HfTiNiSi2 (Pmc21)

This crystal was derived from Ti2IrSi2 (P4/mbm) by replacing Ir by Ni, then replacing 50% of the Ti by Hf in an ordered pattern.

How was it computed?
We optimised the atoms and lattice with plane-wave r2SCAN in our DFT code, keeping the symmetry. For comparison we relaxed it with the hybrid HSE06 (our DFT code).

Computing times, on virtual CPUs of a shared AMD EPYC server
Method | k-points | One run
r2SCAN (our DFT code) | 5×5×8 | 62 s on 1 CPU
r2SCAN (GPAW) | 5×5×8 | not given
MS-B86bl (VASP) | 5×5×8 | not given
SCAN (GPAW) | 5×5×8 | not given
HISS (our DFT code) | 5×5×8 | 82 s on 6 CPUs
HSE06 (our DFT code) | 5×5×8 | 70 s on 6 CPUs
One run is the wall time to compute the 10-atom cell from scratch, at fixed geometry with those k-points, plus any analysis of its bands, orbitals and charges, which differs between methods.

The properties listed below are for a state with no moment on Ni. HSE06 tends to make a metal's bands too wide and its moments too large, so a GGA is often nearer to measurement. The density of states is a broadened average over interpolated bands, and can be 20% or more from the value at the Fermi level itself.

What does the calculation predict?
Property | r2SCAN | HSE06
Formation energy (eV/atom) | −0.773 | −0.795
Volume per atom (Å³) | 14.64 | 14.61
Bulk modulus (GPa) | 170 | 172
Density of states within 0.4 eV of E_F (states/eV per atom) | 0.46 | 0.33

It has no band gap in r2SCAN, and the states at the Fermi level are mainly Ti d, Hf d and Ni d. It has none in HISS or HSE06 either.

What is known of its stability?
At 0 K, PBEsol in our DFT code finds no imaginary vibration at the zone centre. Its r2SCAN energy of mixing from Ti2NiSi2 and Hf2NiSi2 in the P4/mbm structure is +4 meV/atom.

Where are the atoms?
The crystal is orthorhombic (Pmc21). Its primitive cell in JSON:
{"lattice_angstrom": [[6.0674, 0.0, 0.0], [0.0, 6.0747, 0.0], [0.0, 0.0, 3.9716]], "species": ["Si", "Si", "Si", "Si", "Hf", "Hf", "Ti", "Ti", "Ni", "Ni"], "fractional": [[0.3792, 0.8624, 0.5], [0.6515, 0.1371, 0.5], [0.1208, 0.3624, 0.5], [0.8485, 0.6371, 0.5], [0.1658, 0.6723, 0.0], [0.3342, 0.1723, 0.0], [0.8271, 0.3323, 0.0], [0.6729, 0.8323, 0.0], [0.007, 0.9959, 0.5], [0.493, 0.4959, 0.5]]}